Trigonal Ta3MoSe6 from first principles

Ta3MoSe6 was built from Nb3MoO6 (R3; itself made from V3MoO6 by substitution) by replacing Nb by Ta, then replacing O by Se.

Method
We optimised the atoms and lattice with plane-wave PBEsol in VASP, keeping the symmetry. For comparison we relaxed it with the machine-learned potential PET-OMAD-S.

Computing times, on virtual CPUs of a shared server
Method | k-points | One run
PBEsol (VASP) | 7×7×7 | 5.7 min on 2 CPUs
r2SCAN (VASP) | 7×7×7 | 9.2 min on 4 CPUs
PET-OMAD-S | n/a | under 1 s on 1 CPU
One run is the wall time to compute the 10-atom cell from scratch, at fixed geometry with those k-points, plus any analysis of its bands, orbitals and charges, which differs between methods.

A machine-learned potential finds that this structure, once disturbed, distorts and gains at least 35 meV per atom. The density of states is a broadened average over interpolated bands, and can be 20% or more from the value at the Fermi level itself. A review of the runs doubts the density of states, as the average over energy may be far from the value at the Fermi level itself, and can even change the other way.

Properties
Method | Formation energy (eV/atom) | Volume per atom (Å³) | Bulk modulus (GPa) | Density of states at E_F (states/eV per atom)
PBEsol | −0.537 | 19.77 | n/a | 0.61
PET-OMAD-S | n/a | 19.49 | 123 | n/a

It has no band gap in PBEsol, and the states at the Fermi level are mainly Ta d and Mo d.

Stability
At 0 K, PET-OMAD-S finds no imaginary vibration in a supercell of 80 atoms.

Structure
The crystal is trigonal (R3). Its primitive cell in fractional coordinates:
a, b, c = 7.195, 7.195, 7.195 Å; α, β, γ = 49.46°, 49.46°, 49.46°
Se 0.2506 0.9042 0.5933
Se 0.5933 0.2506 0.9042
Se 0.9042 0.5933 0.2506
Se 0.4001 0.7523 0.0999
Se 0.0999 0.4001 0.7523
Se 0.7523 0.0999 0.4001
Ta 0.6694 0.6694 0.6694
Ta 0.83 0.83 0.83
Ta 0.3309 0.3309 0.3309
Mo 0.1695 0.1695 0.1695